Tetragonal CsGeFI2 from first principles

CsGeFI2 was built from CsGeClI2 (P4/mmm; itself made from CsPbI2Br by substitution) by replacing Cl by F.

We optimised the atoms and lattice with plane-wave PBEsol in GPAW, keeping the symmetry. We then ran the hybrid PBE0 (VASP) on the result. For comparison we relaxed it with the machine-learned potential PET-MAD-S 1.6.

Computing times, on virtual CPUs of a shared server
Method | k-points | One run
PBEsol (GPAW) | 4×4×5 | 58 s on 2 CPUs
r2SCAN (VASP) | 4×4×5 | not given
PBE0 (VASP) | 2×2×3 | not given
PET-MAD-S 1.6 | n/a | under 1 s on 1 CPU
One run is the wall time to compute the 5-atom cell from scratch, at fixed geometry with those k-points, plus any analysis of its bands, orbitals and charges, which differs between methods.

The cell's proportions changed by 25% as it relaxed. A machine-learned potential finds that this structure, once disturbed, distorts and gains at least 88 meV per atom. The PBE0 k-mesh misses a band edge, which was reached by a step of 0.54 eV along the PBEsol bands. Spin-orbit coupling is left out of the properties listed below, though the crystal holds I. The formation energy's elemental references include the I2 molecule.

The crystal is tetragonal (P4/mmm). Its primitive cell in fractional coordinates:
a, b, c = 6.116, 6.116, 4.317 Å; α, β, γ = 90°, 90°, 90°
F 0 0 0.5
Ge 0 0 0
I 0 0.5 0
I 0.5 0 0
Cs 0.5 0.5 0.5

Cs has 8 I at 3.74 Å; Ge has 2 F at 2.16 and 4 I at 3.06 Å.

Property | Method and value
Band gap (eV) | PBEsol gives 0.51, PBE0 gives 1.91
Formation energy (eV/atom) | PBEsol gives −1.417, PET-MAD-S 1.6 gives −1.485
Volume per atom (Å³) | PBEsol gives 32.29, PET-MAD-S 1.6 gives 33.21
Bulk modulus (GPa) | PBEsol gives 29, PET-MAD-S 1.6 gives 27
Harmonic-mean electron mass (m_e) | PBEsol gives 0.105
Harmonic-mean hole mass (m_e) | PBEsol gives 0.07

In PBEsol the gap is direct; the valence edge is mainly I p, Ge s and F p; the conduction edge is mainly Ge p.

At 0 K, PBEsol finds it unstable, with imaginary vibration at the zone centre (down to 296i cm⁻¹).